Relaxed structures: GeSi8C

In GeSi8C, one Si atom in 32 (site 1 of 8) was replaced by P, Ga or Pb. All runs used one cell of 40 atoms, in which the atoms and the lattice relaxed.

GeSi8C (R3m), relaxed in HSE06:
{"group": "R3m", "cell": {"a": 3.721, "c": 45.923}, "sites": [["C", "3a", 0, 0, 0.6512], ["Ge", "3a", 0, 0, 0.4486], ["Si", "3a", 0, 0, 0.0449], ["Si", "3a", 0, 0, 0.0958], ["Si", "3a", 0, 0, 0.2548], ["Si", "3a", 0, 0, 0.3058], ["Si", "3a", 0, 0, 0.5007], ["Si", "3a", 0, 0, 0.6928], ["Si", "3a", 0, 0, 0.8522], ["Si", "3a", 0, 0, 0.9033]]}

GeSi8C (R3m), relaxed in HSE12s:
{"group": "R3m", "cell": {"a": 3.717, "c": 45.871}, "sites": [["C", "3a", 0, 0, 0.6512], ["Ge", "3a", 0, 0, 0.4486], ["Si", "3a", 0, 0, 0.0448], ["Si", "3a", 0, 0, 0.0958], ["Si", "3a", 0, 0, 0.2548], ["Si", "3a", 0, 0, 0.3058], ["Si", "3a", 0, 0, 0.5007], ["Si", "3a", 0, 0, 0.6927], ["Si", "3a", 0, 0, 0.8522], ["Si", "3a", 0, 0, 0.9033]]}

P substituting for Si (site 1 of 8) in GeSi8C (R3m), 1 in 32, relaxed in r2SCAN:
{"group": "R3m", "cell": {"a": 7.486, "c": 45.518}, "sites": [["C", "3a", 0, 0, 0.3494], ["C", "9b", 0.1855, 0.3709, 0.682], ["Ge", "3a", 0, 0, 0.5509], ["Ge", "9b", 0.167, 0.3339, 0.8856], ["P", "3a", 0, 0, 0.9546], ["Si", "3a", 0, 0, 0.098], ["Si", "3a", 0, 0, 0.1494], ["Si", "3a", 0, 0, 0.3081], ["Si", "3a", 0, 0, 0.4983], ["Si", "3a", 0, 0, 0.6906], ["Si", "3a", 0, 0, 0.7428], ["Si", "3a", 0, 0, 0.9045], ["Si", "9b", 0.0022, 0.5011, 0.9557], ["Si", "9b", 0.0024, 0.5012, 0.4997], ["Si", "9b", 0.0034, 0.5017, 0.7455], ["Si", "9b", 0.0247, 0.5124, 0.6943], ["Si", "9b", 0.1671, 0.3342, 0.6411], ["Si", "9b", 0.1675, 0.3351, 0.4808], ["Si", "9b", 0.1679, 0.3358, 0.2377], ["Si", "9b", 0.168, 0.3359, 0.4289]]}

P substituting for Si (site 1 of 8) in GeSi8C (R3m), 1 in 32, relaxed in PBEsol:
{"group": "R3m", "cell": {"a": 7.457, "c": 45.501}, "sites": [["C", "3a", 0, 0, 0.6502], ["C", "9b", 0.0336, 0.5168, 0.6511], ["Ge", "3a", 0, 0, 0.4494], ["Ge", "9b", 0.0003, 0.5002, 0.4478], ["P", "3a", 0, 0, 0.045], ["Si", "3a", 0, 0, 0.0951], ["Si", "3a", 0, 0, 0.2576], ["Si", "3a", 0, 0, 0.3097], ["Si", "3a", 0, 0, 0.5019], ["Si", "3a", 0, 0, 0.6916], ["Si", "3a", 0, 0, 0.8506], ["Si", "3a", 0, 0, 0.902], ["Si", "9b", 0.0002, 0.5001, 0.6921], ["Si", "9b", 0.0022, 0.5011, 0.8528], ["Si", "9b", 0.0028, 0.5014, 0.0956], ["Si", "9b", 0.0031, 0.5016, 0.9045], ["Si", "9b", 0.1679, 0.3359, 0.3776], ["Si", "9b", 0.168, 0.3361, 0.8336], ["Si", "9b", 0.1683, 0.3367, 0.588], ["Si", "9b", 0.1773, 0.3547, 0.6392]]}

P substituting for Si (site 1 of 8) in GeSi8C (R3m), 1 in 32, relaxed in HSE06:
{"group": "R3m", "cell": {"a": 7.47, "c": 45.505}, "sites": [["C", "3a", 0, 0, 0.6505], ["C", "9b", 0.035, 0.5175, 0.6512], ["Ge", "3a", 0, 0, 0.4492], ["Ge", "9b", 0.0004, 0.5002, 0.4478], ["P", "3a", 0, 0, 0.0451], ["Si", "3a", 0, 0, 0.0952], ["Si", "3a", 0, 0, 0.2575], ["Si", "3a", 0, 0, 0.3097], ["Si", "3a", 0, 0, 0.5018], ["Si", "3a", 0, 0, 0.6918], ["Si", "3a", 0, 0, 0.8507], ["Si", "3a", 0, 0, 0.9021], ["Si", "9b", 0.0005, 0.5002, 0.6921], ["Si", "9b", 0.002, 0.501, 0.8527], ["Si", "9b", 0.0025, 0.5013, 0.0956], ["Si", "9b", 0.0031, 0.5015, 0.9045], ["Si", "9b", 0.1678, 0.3355, 0.3776], ["Si", "9b", 0.1679, 0.3359, 0.8337], ["Si", "9b", 0.1683, 0.3366, 0.5879], ["Si", "9b", 0.1784, 0.3568, 0.6391]]}

P substituting for Si (site 1 of 8) in GeSi8C (R3m), 1 in 32, relaxed in HSE12s:
{"group": "R3m", "cell": {"a": 7.462, "c": 45.451}, "sites": [["C", "3a", 0, 0, 0.3495], ["C", "9b", 0.1843, 0.3685, 0.682], ["Ge", "3a", 0, 0, 0.5509], ["Ge", "9b", 0.1668, 0.3337, 0.8856], ["P", "3a", 0, 0, 0.955], ["Si", "3a", 0, 0, 0.0979], ["Si", "3a", 0, 0, 0.1493], ["Si", "3a", 0, 0, 0.3083], ["Si", "3a", 0, 0, 0.4982], ["Si", "3a", 0, 0, 0.6903], ["Si", "3a", 0, 0, 0.7426], ["Si", "3a", 0, 0, 0.9048], ["Si", "9b", 0.0022, 0.5011, 0.9558], ["Si", "9b", 0.0025, 0.5013, 0.4996], ["Si", "9b", 0.0033, 0.5016, 0.7454], ["Si", "9b", 0.0236, 0.5118, 0.6942], ["Si", "9b", 0.167, 0.334, 0.6412], ["Si", "9b", 0.1676, 0.3352, 0.4806], ["Si", "9b", 0.1679, 0.3358, 0.2378], ["Si", "9b", 0.1681, 0.3362, 0.4288]]}

Ga substituting for Si (site 1 of 8) in GeSi8C (R3m), 1 in 32, relaxed in r2SCAN:
{"group": "R3m", "cell": {"a": 7.443, "c": 46.175}, "sites": [["C", "3a", 0, 0, 0.3487], ["C", "9b", 0.0051, 0.5025, 0.3492], ["Ga", "3a", 0, 0, 0.9539], ["Ge", "3a", 0, 0, 0.5515], ["Ge", "9b", 0.167, 0.3341, 0.8841], ["Si", "3a", 0, 0, 0.0961], ["Si", "3a", 0, 0, 0.147], ["Si", "3a", 0, 0, 0.3072], ["Si", "3a", 0, 0, 0.4997], ["Si", "3a", 0, 0, 0.6951], ["Si", "3a", 0, 0, 0.7457], ["Si", "3a", 0, 0, 0.9032], ["Si", "9b", 0.0004, 0.5002, 0.097], ["Si", "9b", 0.0005, 0.5002, 0.148], ["Si", "9b", 0.0007, 0.5004, 0.9042], ["Si", "9b", 0.0015, 0.5007, 0.3079], ["Si", "9b", 0.1671, 0.3342, 0.2883], ["Si", "9b", 0.1673, 0.3346, 0.0785], ["Si", "9b", 0.1677, 0.3355, 0.8324], ["Si", "9b", 0.168, 0.3359, 0.0278]]}

Ga substituting for Si (site 1 of 8) in GeSi8C (R3m), 1 in 32, relaxed in PBEsol:
{"group": "R3m", "cell": {"a": 7.415, "c": 46.177}, "sites": [["C", "3a", 0, 0, 0.3488], ["C", "9b", 0.0046, 0.5023, 0.3494], ["Ga", "3a", 0, 0, 0.9539], ["Ge", "3a", 0, 0, 0.5515], ["Ge", "9b", 0.1672, 0.3344, 0.884], ["Si", "3a", 0, 0, 0.0959], ["Si", "3a", 0, 0, 0.1466], ["Si", "3a", 0, 0, 0.3074], ["Si", "3a", 0, 0, 0.4997], ["Si", "3a", 0, 0, 0.6949], ["Si", "3a", 0, 0, 0.7455], ["Si", "3a", 0, 0, 0.9033], ["Si", "9b", 0.0004, 0.5002, 0.097], ["Si", "9b", 0.0005, 0.5003, 0.1478], ["Si", "9b", 0.0008, 0.5004, 0.9044], ["Si", "9b", 0.0008, 0.5004, 0.3082], ["Si", "9b", 0.1673, 0.3345, 0.2885], ["Si", "9b", 0.1675, 0.3349, 0.0783], ["Si", "9b", 0.1679, 0.3357, 0.0275], ["Si", "9b", 0.1679, 0.3359, 0.8324]]}

Ga substituting for Si (site 1 of 8) in GeSi8C (R3m), 1 in 32, relaxed in HSE06:
{"group": "R3m", "cell": {"a": 7.428, "c": 46.188}, "sites": [["C", "3a", 0, 0, 0.3487], ["C", "9b", 0.0046, 0.5023, 0.3493], ["Ga", "3a", 0, 0, 0.9536], ["Ge", "3a", 0, 0, 0.5515], ["Ge", "9b", 0.1674, 0.3348, 0.884], ["Si", "3a", 0, 0, 0.096], ["Si", "3a", 0, 0, 0.1468], ["Si", "3a", 0, 0, 0.3074], ["Si", "3a", 0, 0, 0.4997], ["Si", "3a", 0, 0, 0.6951], ["Si", "3a", 0, 0, 0.7457], ["Si", "3a", 0, 0, 0.9029], ["Si", "9b", 0.0005, 0.5002, 0.097], ["Si", "9b", 0.0005, 0.5003, 0.1479], ["Si", "9b", 0.0006, 0.5003, 0.9043], ["Si", "9b", 0.002, 0.501, 0.3082], ["Si", "9b", 0.167, 0.334, 0.2884], ["Si", "9b", 0.1674, 0.3348, 0.0785], ["Si", "9b", 0.1678, 0.3357, 0.0277], ["Si", "9b", 0.1679, 0.3358, 0.8323]]}

Ga substituting for Si (site 1 of 8) in GeSi8C (R3m), 1 in 32, relaxed in HSE12s:
{"group": "R3m", "cell": {"a": 7.421, "c": 46.137}, "sites": [["C", "3a", 0, 0, 0.3487], ["C", "9b", 0.0047, 0.5023, 0.3493], ["Ga", "3a", 0, 0, 0.9536], ["Ge", "3a", 0, 0, 0.5515], ["Ge", "9b", 0.1675, 0.3349, 0.884], ["Si", "3a", 0, 0, 0.096], ["Si", "3a", 0, 0, 0.1467], ["Si", "3a", 0, 0, 0.3074], ["Si", "3a", 0, 0, 0.4996], ["Si", "3a", 0, 0, 0.6951], ["Si", "3a", 0, 0, 0.7457], ["Si", "3a", 0, 0, 0.9028], ["Si", "9b", 0.0005, 0.5002, 0.097], ["Si", "9b", 0.0005, 0.5003, 0.1479], ["Si", "9b", 0.0006, 0.5003, 0.9043], ["Si", "9b", 0.0024, 0.5012, 0.3082], ["Si", "9b", 0.1669, 0.3339, 0.2884], ["Si", "9b", 0.1674, 0.3348, 0.0785], ["Si", "9b", 0.1679, 0.3358, 0.0277], ["Si", "9b", 0.1679, 0.3358, 0.8323]]}

Pb substituting for Si (site 1 of 8) in GeSi8C (R3m), 1 in 32, relaxed in r2SCAN:
{"group": "R3m", "cell": {"a": 7.508, "c": 46.24}, "sites": [["C", "3a", 0, 0, 0.651], ["C", "9b", 0.1734, 0.3468, 0.9833], ["Ge", "3a", 0, 0, 0.4484], ["Ge", "9b", 0.0086, 0.5043, 0.4499], ["Pb", "3a", 0, 0, 0.0471], ["Si", "3a", 0, 0, 0.1021], ["Si", "3a", 0, 0, 0.2535], ["Si", "3a", 0, 0, 0.3041], ["Si", "3a", 0, 0, 0.5003], ["Si", "3a", 0, 0, 0.6923], ["Si", "3a", 0, 0, 0.8542], ["Si", "3a", 0, 0, 0.9049], ["Si", "9b", 0.0008, 0.5004, 0.0958], ["Si", "9b", 0.003, 0.5015, 0.2546], ["Si", "9b", 0.005, 0.5025, 0.5017], ["Si", "9b", 0.0091, 0.5045, 0.3054], ["Si", "9b", 0.167, 0.3339, 0.378], ["Si", "9b", 0.1671, 0.3341, 0.2361], ["Si", "9b", 0.1671, 0.3343, 0.1851], ["Si", "9b", 0.1771, 0.3542, 0.0242]]}

Pb substituting for Si (site 1 of 8) in GeSi8C (R3m), 1 in 32, relaxed in PBEsol:
{"group": "R3m", "cell": {"a": 7.473, "c": 46.241}, "sites": [["C", "3a", 0, 0, 0.3493], ["C", "9b", 0.0135, 0.5068, 0.3505], ["Ge", "3a", 0, 0, 0.5515], ["Ge", "9b", 0.1717, 0.3434, 0.8832], ["Pb", "3a", 0, 0, 0.9528], ["Si", "3a", 0, 0, 0.0947], ["Si", "3a", 0, 0, 0.1452], ["Si", "3a", 0, 0, 0.3081], ["Si", "3a", 0, 0, 0.4997], ["Si", "3a", 0, 0, 0.6959], ["Si", "3a", 0, 0, 0.7464], ["Si", "3a", 0, 0, 0.8977], ["Si", "9b", 0.001, 0.5005, 0.0972], ["Si", "9b", 0.001, 0.5005, 0.1481], ["Si", "9b", 0.0016, 0.5008, 0.9553], ["Si", "9b", 0.0227, 0.5113, 0.3097], ["Si", "9b", 0.1672, 0.3343, 0.2378], ["Si", "9b", 0.1685, 0.3369, 0.0784], ["Si", "9b", 0.1695, 0.3391, 0.8315], ["Si", "9b", 0.1714, 0.3428, 0.0277]]}

Pb substituting for Si (site 1 of 8) in GeSi8C (R3m), 1 in 32, relaxed in HSE06:
{"group": "R3m", "cell": {"a": 7.489, "c": 46.226}, "sites": [["C", "3a", 0, 0, 0.651], ["C", "9b", 0.1704, 0.3409, 0.9834], ["Ge", "3a", 0, 0, 0.4484], ["Ge", "9b", 0.0092, 0.5046, 0.4498], ["Pb", "3a", 0, 0, 0.0475], ["Si", "3a", 0, 0, 0.1023], ["Si", "3a", 0, 0, 0.2536], ["Si", "3a", 0, 0, 0.3041], ["Si", "3a", 0, 0, 0.5003], ["Si", "3a", 0, 0, 0.6924], ["Si", "3a", 0, 0, 0.8542], ["Si", "3a", 0, 0, 0.9048], ["Si", "9b", 0.0003, 0.5001, 0.0444], ["Si", "9b", 0.0012, 0.5006, 0.0955], ["Si", "9b", 0.0025, 0.5013, 0.2547], ["Si", "9b", 0.0048, 0.5024, 0.3054], ["Si", "9b", 0.0053, 0.5026, 0.5016], ["Si", "9b", 0.1671, 0.3342, 0.1851], ["Si", "9b", 0.1671, 0.3342, 0.2361], ["Si", "9b", 0.1757, 0.3513, 0.0244]]}

Pb substituting for Si (site 1 of 8) in GeSi8C (R3m), 1 in 32, relaxed in HSE12s:
{"group": "R3m", "cell": {"a": 7.48, "c": 46.173}, "sites": [["C", "3a", 0, 0, 0.6511], ["C", "9b", 0.1705, 0.3411, 0.9834], ["Ge", "3a", 0, 0, 0.4484], ["Ge", "9b", 0.009, 0.5045, 0.4498], ["Pb", "3a", 0, 0, 0.0474], ["Si", "3a", 0, 0, 0.1022], ["Si", "3a", 0, 0, 0.2536], ["Si", "3a", 0, 0, 0.3042], ["Si", "3a", 0, 0, 0.5003], ["Si", "3a", 0, 0, 0.6923], ["Si", "3a", 0, 0, 0.8542], ["Si", "3a", 0, 0, 0.9048], ["Si", "9b", 0.0002, 0.5001, 0.0444], ["Si", "9b", 0.0011, 0.5006, 0.0955], ["Si", "9b", 0.0025, 0.5012, 0.2547], ["Si", "9b", 0.005, 0.5025, 0.3054], ["Si", "9b", 0.0052, 0.5026, 0.5016], ["Si", "9b", 0.1671, 0.3342, 0.1851], ["Si", "9b", 0.1671, 0.3342, 0.2362], ["Si", "9b", 0.1757, 0.3515, 0.0244]]}
